Relaxed structures: InBi

In InBi, one In atom in 16 was replaced by P, Zr or Ru. All runs used one cell of 32 atoms, in which the atoms and the lattice relaxed.

P substituting for In in InBi (P4/nmm), 1 in 16, relaxed in PBEsol:
{"group": "I-4m2", "cell": {"a": 9.854, "c": 19.163}, "sites": [["Bi", "8i", 0, 0.2224, 0.9107], ["Bi", "8i", 0, 0.2496, 0.3986], ["Bi", "8i", 0, 0.2498, 0.1522], ["Bi", "8i", 0, 0.2571, 0.6488], ["In", "2b", 0, 0, 0.5], ["In", "2c", 0, 0.5, 0.25], ["In", "2d", 0, 0.5, 0.75], ["In", "4e", 0, 0, 0.2543], ["In", "4f", 0, 0.5, 0.5006], ["In", "8g", 0.2418, 0.2418, 0.5], ["In", "8h", 0.2467, 0.2533, 0.75], ["P", "2a", 0, 0, 0]]}

P substituting for In in InBi (P4/nmm), 1 in 16, relaxed in HSE06:
{"group": "I-4m2", "cell": {"a": 9.857, "c": 20.116}, "sites": [["Bi", "8i", 0, 0.222, 0.9162], ["Bi", "8i", 0, 0.2476, 0.1593], ["Bi", "8i", 0, 0.2479, 0.4045], ["Bi", "8i", 0, 0.2572, 0.6544], ["In", "2b", 0, 0, 0.5], ["In", "2c", 0, 0.5, 0.25], ["In", "2d", 0, 0.5, 0.75], ["In", "4e", 0, 0, 0.2549], ["In", "4f", 0, 0.5, 0.0022], ["In", "8g", 0.2417, 0.2417, 0.5], ["In", "8h", 0.2458, 0.2542, 0.75], ["P", "2a", 0, 0, 0]]}

Zr substituting for In in InBi (P4/nmm), 1 in 16, relaxed in PBEsol:
{"group": "I-4m2", "cell": {"a": 9.923, "c": 18.635}, "sites": [["Bi", "8i", 0, 0.2368, 0.1407], ["Bi", "8i", 0, 0.2397, 0.8954], ["Bi", "8i", 0, 0.2506, 0.647], ["Bi", "8i", 0, 0.2524, 0.3996], ["In", "2b", 0, 0, 0.5], ["In", "2c", 0, 0.5, 0.25], ["In", "2d", 0, 0.5, 0.75], ["In", "4e", 0, 0, 0.2535], ["In", "4f", 0, 0.5, 0.5052], ["In", "8g", 0.247, 0.247, 0], ["In", "8h", 0.248, 0.252, 0.25], ["Zr", "2a", 0, 0, 0]]}

Zr substituting for In in InBi (P4/nmm), 1 in 16, relaxed in HSE06 (doubtful: it relaxed to a cell whose proportions differ from the given one's by over 8%):
{"group": "I-4m2", "cell": {"a": 9.733, "c": 20.876}, "sites": [["Bi", "8i", 0, 0.2405, 0.9102], ["Bi", "8i", 0, 0.2467, 0.6604], ["Bi", "8i", 0, 0.2494, 0.4097], ["Bi", "8i", 0, 0.2504, 0.1576], ["In", "2b", 0, 0, 0.5], ["In", "2c", 0, 0.5, 0.25], ["In", "2d", 0, 0.5, 0.75], ["In", "4e", 0, 0, 0.2485], ["In", "4f", 0, 0.5, 0.5007], ["In", "8g", 0.2496, 0.2496, 0], ["In", "8h", 0.2491, 0.2509, 0.25], ["Zr", "2a", 0, 0, 0]]}

Ru substituting for In in InBi (P4/nmm), 1 in 16, relaxed in PBEsol:
32
Lattice="0.0003 10.0571 0.0226 -9.8361 -0.0003 -0.0003 4.9185 5.0523 9.331" pbc="T T T"
In -4.924 0.192 0.138
Ru -0.006 8.694 0.465
Bi -7.827 10.105 1.847
Bi -2.02 10.105 1.847
Bi -7.377 5.017 1.882
Bi -2.469 5.016 1.882
Bi -4.924 7.807 2.523
Bi -4.924 2.545 2.674
Bi -0.006 2.545 2.663
Bi -0.006 7.47 2.906
In -4.924 5.215 4.33
In -7.278 7.782 4.624
In -2.569 7.782 4.624
In -4.924 10.147 4.555
In -0.005 4.885 4.669
In -7.355 12.576 4.685
In -2.493 12.577 4.685
In -0.005 10.179 4.893
Bi -2.521 5.211 6.395
Bi 2.51 5.211 6.396
Bi -2.662 10.144 6.692
Bi 2.652 10.144 6.692
Bi -4.924 12.913 7.175
Bi -0.007 7.605 7.328
Bi -0.006 12.781 7.532
Bi -4.923 6.063 8.44
In -0.005 10.122 9.239
In -2.408 7.685 9.277
In 2.396 7.684 9.276
In -4.924 10.391 9.269
In -2.461 12.623 9.331
In 2.45 12.624 9.332

Ru substituting for In in InBi (P4/nmm), 1 in 16, relaxed in HSE06:
32
Lattice="0.0005 10.0001 0.0458 -9.7632 -0.0005 0.0002 4.8816 5.0438 9.9494" pbc="T T T"
In -7.326 7.558 0.048
In -2.448 7.558 0.048
In -4.888 0.154 0.244
Ru -0.006 8.725 0.547
Bi -7.308 4.98 1.824
Bi -2.467 4.982 1.823
Bi -7.796 10.11 1.912
Bi -1.976 10.111 1.913
Bi -4.887 7.755 2.894
Bi -4.888 2.519 3.025
Bi -0.005 7.447 3.011
Bi -0.005 2.534 3.116
In -4.886 5.166 4.63
In -7.288 7.737 4.872
In -2.487 7.736 4.873
In -4.887 10.071 4.933
In -7.263 2.554 4.991
In -2.511 2.554 4.99
In -0.007 4.982 5.015
In -0.006 10.06 5.122
Bi -2.558 5.204 6.686
Bi 2.546 5.206 6.683
Bi -2.552 10.104 6.946
Bi 2.541 10.104 6.946
Bi -4.887 12.729 7.919
Bi -0.007 7.646 8.065
Bi -0.005 12.76 8.219
Bi -4.888 6.019 8.966
In -4.888 10.184 9.8
In -2.41 7.625 9.931
In 2.397 7.625 9.932
In -0.006 10.129 9.881
